Relaxed structures: Pb3SnS4

Biaxial strain was applied to Pb3SnS4 in the (001) plane. Positive strain is tensile. Indices refer to the conventional cell of the ordered crystal (C2/m). On the cubic axes of the simpler crystal in which Sn and Pb aren't told apart, (001) is of the type {311}. The atoms and the rest of the lattice relaxed, so that the only stress is the imposed one.

Pb3SnS4 (C2/m), relaxed in optPBE-vdW (VASP):
{"group": "C2/m", "cell": {"a": 14.063, "b": 4.241, "c": 7.344, "beta": 100.01}, "sites": [["Pb", "2b", 0, 0.5, 0], ["Pb", "4i", 0.249, 0, 0.2507], ["S", "4i", 0.1222, 0.5, 0.3788], ["S", "4i", 0.1242, 0, 0.87], ["Sn", "2c", 0, 0, 0.5]]}

Pb3SnS4 (C2/m), relaxed in r2SCAN+SOC (our DFT code):
{"group": "C2/m", "cell": {"a": 13.874, "b": 4.185, "c": 7.257, "beta": 100.09}, "sites": [["Pb", "2b", 0, 0.5, 0], ["Pb", "4i", 0.2488, 0, 0.2508], ["S", "4i", 0.1212, 0.5, 0.3806], ["S", "4i", 0.1237, 0, 0.8674], ["Sn", "2c", 0, 0, 0.5]]}

Pb3SnS4 (C2/m), -1.5% biaxial strain in the (001) plane, relaxed in r2SCAN (our DFT code):
{"group": "C2/m", "cell": {"a": 13.71, "b": 4.134, "c": 7.365, "beta": 100.67}, "sites": [["Pb", "2b", 0, 0.5, 0], ["Pb", "4i", 0.2489, 0, 0.2511], ["S", "4i", 0.1217, 0.5, 0.38], ["S", "4i", 0.124, 0, 0.8687], ["Sn", "2c", 0, 0, 0.5]]}

Pb3SnS4 (C2/m), -1.5% biaxial strain in the (001) plane, relaxed in PBEsol (our DFT code):
{"group": "C2/m", "cell": {"a": 13.534, "b": 4.084, "c": 7.289, "beta": 100.84}, "sites": [["Pb", "2b", 0, 0.5, 0], ["Pb", "4i", 0.2481, 0, 0.2504], ["S", "4i", 0.1215, 0.5, 0.3803], ["S", "4i", 0.1239, 0, 0.8681], ["Sn", "2c", 0, 0, 0.5]]}

Pb3SnS4 (C2/m), -1.5% biaxial strain in the (001) plane, relaxed in r2SCAN+SOC (our DFT code):
{"group": "C2/m", "cell": {"a": 13.664, "b": 4.122, "c": 7.363, "beta": 100.81}, "sites": [["Pb", "2b", 0, 0.5, 0], ["Pb", "4i", 0.2486, 0, 0.2508], ["S", "4i", 0.1212, 0.5, 0.3813], ["S", "4i", 0.1236, 0, 0.8668], ["Sn", "2c", 0, 0, 0.5]]}

Pb3SnS4 (C2/m), -0.75% biaxial strain in the (001) plane, relaxed in r2SCAN (our DFT code):
{"group": "C2/m", "cell": {"a": 13.814, "b": 4.166, "c": 7.316, "beta": 100.33}, "sites": [["Pb", "2b", 0, 0.5, 0], ["Pb", "4i", 0.249, 0, 0.251], ["S", "4i", 0.1217, 0.5, 0.3797], ["S", "4i", 0.124, 0, 0.8689], ["Sn", "2c", 0, 0, 0.5]]}

Pb3SnS4 (C2/m), -0.75% biaxial strain in the (001) plane, relaxed in PBEsol (our DFT code):
{"group": "C2/m", "cell": {"a": 13.637, "b": 4.115, "c": 7.229, "beta": 100.39}, "sites": [["Pb", "2b", 0, 0.5, 0], ["Pb", "4i", 0.2481, 0, 0.2504], ["S", "4i", 0.1216, 0.5, 0.3801], ["S", "4i", 0.124, 0, 0.8683], ["Sn", "2c", 0, 0, 0.5]]}

Pb3SnS4 (C2/m), -0.75% biaxial strain in the (001) plane, relaxed in r2SCAN+SOC (our DFT code):
{"group": "C2/m", "cell": {"a": 13.768, "b": 4.154, "c": 7.315, "beta": 100.49}, "sites": [["Pb", "2b", 0, 0.5, 0], ["Pb", "4i", 0.2488, 0, 0.2509], ["S", "4i", 0.1212, 0.5, 0.3809], ["S", "4i", 0.1237, 0, 0.8672], ["Sn", "2c", 0, 0, 0.5]]}

Pb3SnS4 (C2/m), +0.75% biaxial strain in the (001) plane, relaxed in r2SCAN (our DFT code):
{"group": "C2/m", "cell": {"a": 14.023, "b": 4.229, "c": 7.225, "beta": 99.75}, "sites": [["Pb", "2b", 0, 0.5, 0], ["Pb", "4i", 0.2491, 0, 0.251], ["S", "4i", 0.1218, 0.5, 0.3793], ["S", "4i", 0.1241, 0, 0.8692], ["Sn", "2c", 0, 0, 0.5]]}

Pb3SnS4 (C2/m), +0.75% biaxial strain in the (001) plane, relaxed in PBEsol (our DFT code):
{"group": "C2/m", "cell": {"a": 13.843, "b": 4.177, "c": 7.122, "beta": 99.57}, "sites": [["Pb", "2b", 0, 0.5, 0], ["Pb", "4i", 0.2482, 0, 0.2503], ["S", "4i", 0.1216, 0.5, 0.3796], ["S", "4i", 0.1241, 0, 0.8687], ["Sn", "2c", 0, 0, 0.5]]}

Pb3SnS4 (C2/m), +0.75% biaxial strain in the (001) plane, relaxed in r2SCAN+SOC (our DFT code):
{"group": "C2/m", "cell": {"a": 13.976, "b": 4.217, "c": 7.201, "beta": 99.67}, "sites": [["Pb", "2b", 0, 0.5, 0], ["Pb", "4i", 0.2489, 0, 0.2508], ["S", "4i", 0.1213, 0.5, 0.3802], ["S", "4i", 0.1238, 0, 0.8678], ["Sn", "2c", 0, 0, 0.5]]}

Pb3SnS4 (C2/m), +1.5% biaxial strain in the (001) plane, relaxed in r2SCAN (our DFT code):
{"group": "C2/m", "cell": {"a": 14.127, "b": 4.26, "c": 7.181, "beta": 99.49}, "sites": [["Pb", "2b", 0, 0.5, 0], ["Pb", "4i", 0.2491, 0, 0.2509], ["S", "4i", 0.1219, 0.5, 0.3791], ["S", "4i", 0.1241, 0, 0.8693], ["Sn", "2c", 0, 0, 0.5]]}

Pb3SnS4 (C2/m), +1.5% biaxial strain in the (001) plane, relaxed in PBEsol (our DFT code):
{"group": "C2/m", "cell": {"a": 13.946, "b": 4.208, "c": 7.074, "beta": 99.24}, "sites": [["Pb", "2b", 0, 0.5, 0], ["Pb", "4i", 0.2482, 0, 0.2503], ["S", "4i", 0.1217, 0.5, 0.3795], ["S", "4i", 0.1241, 0, 0.8689], ["Sn", "2c", 0, 0, 0.5]]}

Pb3SnS4 (C2/m), +1.5% biaxial strain in the (001) plane, relaxed in optPBE-vdW (VASP):
{"group": "C2/m", "cell": {"a": 14.274, "b": 4.305, "c": 7.256, "beta": 99.5}, "sites": [["Pb", "2b", 0, 0.5, 0], ["Pb", "4i", 0.2491, 0, 0.2506], ["S", "4i", 0.1223, 0.5, 0.3785], ["S", "4i", 0.1242, 0, 0.8701], ["Sn", "2c", 0, 0, 0.5]]}

Pb3SnS4 (C2/m), +1.5% biaxial strain in the (001) plane, relaxed in r2SCAN+SOC (our DFT code):
{"group": "C2/m", "cell": {"a": 14.08, "b": 4.248, "c": 7.156, "beta": 99.4}, "sites": [["Pb", "2b", 0, 0.5, 0], ["Pb", "4i", 0.2489, 0, 0.2508], ["S", "4i", 0.1213, 0.5, 0.38], ["S", "4i", 0.1239, 0, 0.8681], ["Sn", "2c", 0, 0, 0.5]]}

Pb3SnS4 (C2/m), +1.5% biaxial strain in the (001) plane, other dimensions held, relaxed in r2SCAN (our DFT code):
{"group": "C2/m", "cell": {"a": 14.127, "b": 4.26, "c": 7.273, "beta": 100.18}, "sites": [["Pb", "2b", 0, 0.5, 0], ["Pb", "4i", 0.2495, 0, 0.2512], ["S", "4i", 0.122, 0.5, 0.3791], ["S", "4i", 0.1241, 0, 0.8694], ["Sn", "2c", 0, 0, 0.5]]}

Pb3SnS4 (C2/m), +1.5% biaxial strain in the (001) plane, other dimensions held, relaxed in PBEsol (our DFT code):
{"group": "C2/m", "cell": {"a": 13.946, "b": 4.208, "c": 7.178, "beta": 100.14}, "sites": [["Pb", "2b", 0, 0.5, 0], ["Pb", "4i", 0.2486, 0, 0.2505], ["S", "4i", 0.1218, 0.5, 0.3794], ["S", "4i", 0.1241, 0, 0.869], ["Sn", "2c", 0, 0, 0.5]]}

Pb3SnS4 (C2/m), +1.5% biaxial strain in the (001) plane, other dimensions held, relaxed in r2SCAN+SOC (our DFT code):
{"group": "C2/m", "cell": {"a": 14.08, "b": 4.248, "c": 7.261, "beta": 100.24}, "sites": [["Pb", "2b", 0, 0.5, 0], ["Pb", "4i", 0.2495, 0, 0.2512], ["S", "4i", 0.1214, 0.5, 0.38], ["S", "4i", 0.1238, 0, 0.8682], ["Sn", "2c", 0, 0, 0.5]]}
